Relaxed structures: AlN

A uniaxial stress strained AlN along [1-100]. Positive strain is tensile. The atoms and the rest of the lattice relaxed, so that the only stress is the imposed one.

AlN (P63mc), -1.2% uniaxial strain along [1-100], relaxed in PBEsol (Quantum ESPRESSO):
{"group": "Cmc2_1", "cell": {"a": 3.127, "b": 5.33, "c": 5.0}, "sites": [["Al", "4a", 0, 0.3328, 0.0003], ["N", "4a", 0, 0.3317, 0.6197]]}

AlN (P63mc), -1.2% uniaxial strain along [1-100], relaxed in PBE (GPAW):
{"group": "Cmc2_1", "cell": {"a": 3.148, "b": 5.367, "c": 5.039}, "sites": [["Al", "4a", 0, 0.3329, 0.0002], ["N", "4a", 0, 0.3318, 0.6198]]}

AlN (P63mc), -1.2% uniaxial strain along [1-100], relaxed in r2SCAN (VASP):
{"group": "Cmc2_1", "cell": {"a": 3.116, "b": 5.313, "c": 4.986}, "sites": [["Al", "4a", 0, 0.3329, 0.0002], ["N", "4a", 0, 0.3318, 0.6198]]}

AlN (P63mc), +1.2% uniaxial strain along [1-100], relaxed in PBEsol (Quantum ESPRESSO):
{"group": "Cmc2_1", "cell": {"a": 3.104, "b": 5.46, "c": 4.975}, "sites": [["Al", "4a", 0, 0.3338, 0.5015], ["N", "4a", 0, 0.3348, 0.1185]]}

AlN (P63mc), +1.2% uniaxial strain along [1-100], relaxed in PBE (GPAW):
{"group": "Cmc2_1", "cell": {"a": 3.126, "b": 5.497, "c": 5.015}, "sites": [["Al", "4a", 0, 0.3337, 0.5013], ["N", "4a", 0, 0.3348, 0.1187]]}

AlN (P63mc), +1.2% uniaxial strain along [1-100], relaxed in r2SCAN (VASP):
{"group": "Cmc2_1", "cell": {"a": 3.095, "b": 5.442, "c": 4.963}, "sites": [["Al", "4a", 0, 0.3338, 0.5014], ["N", "4a", 0, 0.3347, 0.1186]]}

AlN (P63mc), +2.4% uniaxial strain along [1-100], relaxed in PBEsol (Quantum ESPRESSO):
{"group": "Cmc2_1", "cell": {"a": 3.095, "b": 5.525, "c": 4.961}, "sites": [["Al", "4a", 0, 0.3342, 0.5022], ["N", "4a", 0, 0.3361, 0.1178]]}

AlN (P63mc), +2.4% uniaxial strain along [1-100], relaxed in PBE (GPAW):
{"group": "Cmc2_1", "cell": {"a": 3.116, "b": 5.562, "c": 5.001}, "sites": [["Al", "4a", 0, 0.3341, 0.502], ["N", "4a", 0, 0.336, 0.118]]}

AlN (P63mc), +2.4% uniaxial strain along [1-100], relaxed in r2SCAN (VASP):
{"group": "Cmc2_1", "cell": {"a": 3.086, "b": 5.507, "c": 4.95}, "sites": [["Al", "4a", 0, 0.3341, 0.502], ["N", "4a", 0, 0.336, 0.118]]}

AlN (P63mc), +2.4% uniaxial strain along [1-100], other dimensions held, relaxed in PBEsol (Quantum ESPRESSO):
{"group": "Cmc2_1", "cell": {"a": 3.115, "b": 5.525, "c": 4.989}, "sites": [["Al", "4a", 0, 0.334, 0.5019], ["N", "4a", 0, 0.3355, 0.1181]]}

AlN (P63mc), +2.4% uniaxial strain along [1-100], other dimensions held, relaxed in PBE (GPAW):
{"group": "Cmc2_1", "cell": {"a": 3.136, "b": 5.562, "c": 5.028}, "sites": [["Al", "4a", 0, 0.3339, 0.5017], ["N", "4a", 0, 0.3354, 0.1183]]}

AlN (P63mc), +2.4% uniaxial strain along [1-100], other dimensions held, relaxed in r2SCAN (VASP):
{"group": "Cmc2_1", "cell": {"a": 3.105, "b": 5.507, "c": 4.975}, "sites": [["Al", "4a", 0, 0.334, 0.5017], ["N", "4a", 0, 0.3354, 0.1183]]}
